Relaxed structures: V3Si

In V3Si, every V atom was replaced by Mo or Ta. Each began in the structure of V3Si, and the atoms and the lattice relaxed within its symmetry.

Ta3Si (Pm-3n), relaxed in LDA (GPAW):
{"group": "Pm-3n", "cell": {"a": 5.033}, "sites": [["Si", "2a", 0, 0, 0], ["Ta", "6c", 0, 0.5, 0.25]]}

Ta3Si (Pm-3n), relaxed in LAK (VASP):
{"group": "Pm-3n", "cell": {"a": 5.163}, "sites": [["Si", "2a", 0, 0, 0], ["Ta", "6c", 0, 0.5, 0.25]]}

Ta3Si (Pm-3n), held on the lattice of V3Si, relaxed in r2SCAN (our DFT code):
{"group": "Pm-3n", "cell": {"a": 4.678}, "sites": [["Si", "2a", 0, 0, 0], ["Ta", "6c", 0, 0.5, 0.25]]}

Ta3Si (Pm-3n), held on the lattice of V3Si, relaxed in LDA (GPAW):
{"group": "Pm-3n", "cell": {"a": 4.613}, "sites": [["Si", "2a", 0, 0, 0], ["Ta", "6c", 0, 0.5, 0.25]]}

Ta3Si (Pm-3n), held on the lattice of V3Si, relaxed in LAK (VASP):
{"group": "Pm-3n", "cell": {"a": 4.736}, "sites": [["Si", "2a", 0, 0, 0], ["Ta", "6c", 0, 0.5, 0.25]]}
